Relaxed structures: Ga3P2As

The amount of Hg in Ga3P2As was varied, by putting it in place of one Ga atom (site 6 of 6) in cells of 36, 24 and 12 atoms. In each cell the atoms and the lattice relaxed.

Ga3P2As (Cm), relaxed in PBE:
{"group": "Cm", "cell": {"a": 13.09, "b": 3.949, "c": 11.167, "beta": 115.21}, "sites": [["As", "2a", 0.3329, 0.5, 0.2942], ["As", "2a", 0.4997, 0, 0.123], ["Ga", "2a", 0.0003, 0, 0.9921], ["Ga", "2a", 0.0042, 0, 0.5073], ["Ga", "2a", 0.1652, 0.5, 0.3409], ["Ga", "2a", 0.1682, 0.5, 0.8317], ["Ga", "2a", 0.3272, 0, 0.1604], ["Ga", "2a", 0.3346, 0, 0.6674], ["P", "2a", 0.0012, 0.5, 0.6277], ["P", "2a", 0.1659, 0, 0.9526], ["P", "2a", 0.1674, 0, 0.4636], ["P", "2a", 0.3332, 0.5, 0.7889]]}

Hg substituting for Ga (site 6 of 6) in Ga3P2As (Cm), 5.56% Hg, relaxed in PBE:
36
Lattice="-6.5716 5.9333 0.0142 6.5716 5.9333 -0.0142 4.8013 0 -10.1661" pbc="T T T"
As 4.171 1.956 -8.907
As 4.218 5.933 -8.918
As 4.171 9.911 -8.907
Ga 8.302 3.945 -8.54
Ga 1.777 5.933 -8.523
Ga 8.302 7.922 -8.54
As 1.184 3.96 -7.164
As 7.745 5.933 -7.187
As 1.184 7.906 -7.164
Ga 5.324 1.977 -6.705
Ga 5.329 5.933 -6.7
Ga 5.324 9.889 -6.705
P 4.781 3.96 -5.453
P -1.825 5.933 -5.453
P 4.781 7.906 -5.453
Ga 2.425 3.969 -5.017
Ga -4.166 5.933 -4.998
Ga 2.425 7.897 -5.017
P 1.735 5.933 -3.881
P 1.832 1.994 -3.795
P 1.832 9.873 -3.795
Ga -0.534 1.979 -3.381
Ga -0.592 5.933 -3.393
Ga -0.534 9.887 -3.381
P 5.526 5.933 -2.184
P -1.177 3.95 -2.145
P -1.177 7.917 -2.145
Ga -3.548 3.962 -1.691
Hg 3.051 5.933 -1.71
Ga -3.548 7.905 -1.691
P -4.132 5.933 -0.461
P 2.362 3.859 -0.432
P 2.362 8.007 -0.432
Ga 0.028 3.925 -0.072
Ga -6.49 5.933 -0.075
Ga 0.028 7.941 -0.072

Hg substituting for Ga (site 6 of 6) in Ga3P2As (Cm), 8.33% Hg, relaxed in PBE:
24
Lattice="6.5842 1.964 -0.0228 -0.0094 7.887 -0.0085 1.7668 -1.9846 10.2083" pbc="T T T"
As 5.97 3.935 1.224
As 5.932 7.884 1.263
Ga 3.519 3.96 1.604
Ga 3.5 7.85 1.67
As 2.938 1.99 2.965
As 2.948 5.882 3.034
Ga 7.098 3.939 3.447
Ga 7.1 7.866 3.461
P 6.545 1.962 4.696
P 6.544 5.899 4.724
Ga 4.193 1.969 5.113
Ga 4.187 5.905 5.177
P 3.541 0.019 6.28
P 3.6 3.916 6.39
Ga 1.218 -0.004 6.78
Ga 1.229 3.931 6.803
P 7.171 3.925 8.025
P 7.302 7.873 7.995
Hg 4.827 -0.029 8.462
Ga 4.795 3.925 8.478
P 4.12 2.04 9.772
P 4.157 5.815 9.804
Ga 1.783 1.986 10.129
Ga 1.816 5.879 10.121

Hg substituting for Ga (site 6 of 6) in Ga3P2As (Cm), 16.7% Hg, relaxed in PBE:
12
Lattice="0 -3.9552 0 -6.6586 1.9776 0.0178 -1.7884 1.9776 -10.2428" pbc="T T T"
As -2.453 0 -8.959
Ga -4.904 0 -8.541
As -5.487 1.978 -7.202
Ga -1.276 0 -6.753
P -1.826 -1.978 -5.496
Ga -4.191 -1.978 -5.076
P -4.838 0 -3.932
Ga -7.172 0 -3.43
P -1.043 0 -2.198
Hg -3.54 0 -1.732
P -4.302 -1.978 -0.313
Ga -6.645 1.978 -0.041
